Relaxed structures: CsPbF3

In CsPbF3, every Pb atom was replaced by Sr, Cd, Sn or Hg. Each began in the structure of CsPbF3, and the atoms and the lattice relaxed within its symmetry.

CsPbF3 (Pm-3m), unstable to distortion according to a learned potential, relaxed in PBEsol (ABINIT):
{"group": "Pm-3m", "cell": {"a": 4.817}, "sites": [["Cs", "1b", 0.5, 0.5, 0.5], ["F", "3d", 0, 0, 0.5], ["Pb", "1a", 0, 0, 0]]}

CsCdF3 (Pm-3m), relaxed in PBEsol (ABINIT):
{"group": "Pm-3m", "cell": {"a": 4.465}, "sites": [["Cd", "1a", 0, 0, 0], ["Cs", "1b", 0.5, 0.5, 0.5], ["F", "3d", 0, 0, 0.5]]}

CsHgF3 (Pm-3m), held on the lattice of CsPbF3, relaxed in PBEsol (ABINIT):
{"group": "Pm-3m", "cell": {"a": 4.817}, "sites": [["Cs", "1b", 0.5, 0.5, 0.5], ["F", "3d", 0, 0, 0.5], ["Hg", "1a", 0, 0, 0]]}
